Relaxed structures: LaTe

In LaTe, every Te atom was replaced by S, Se or Sb. Each began in the structure of LaTe, and the atoms and the lattice relaxed within its symmetry.

LaTe (Fm-3m), relaxed in PBE+D3(BJ) (GPAW):
{"group": "Fm-3m", "cell": {"a": 6.4}, "sites": [["La", "4a", 0, 0, 0], ["Te", "4b", 0, 0, 0.5]]}

LaSe (Fm-3m), relaxed in PBE+D3(BJ) (GPAW):
{"group": "Fm-3m", "cell": {"a": 6.036}, "sites": [["La", "4a", 0, 0, 0], ["Se", "4b", 0, 0, 0.5]]}

LaSb (Fm-3m), relaxed in PBE+D3(BJ) (GPAW):
{"group": "Fm-3m", "cell": {"a": 6.461}, "sites": [["La", "4a", 0, 0, 0], ["Sb", "4b", 0, 0, 0.5]]}

LaSe (Fm-3m), held on the lattice of LaTe, relaxed in PBE+D3(BJ) (GPAW):
{"group": "Fm-3m", "cell": {"a": 6.4}, "sites": [["La", "4a", 0, 0, 0], ["Se", "4b", 0, 0, 0.5]]}

LaSe (Fm-3m), held on the lattice of LaTe, relaxed in r2SCAN (our DFT code):
{"group": "Fm-3m", "cell": {"a": 6.496}, "sites": [["La", "4a", 0, 0, 0], ["Se", "4b", 0, 0, 0.5]]}
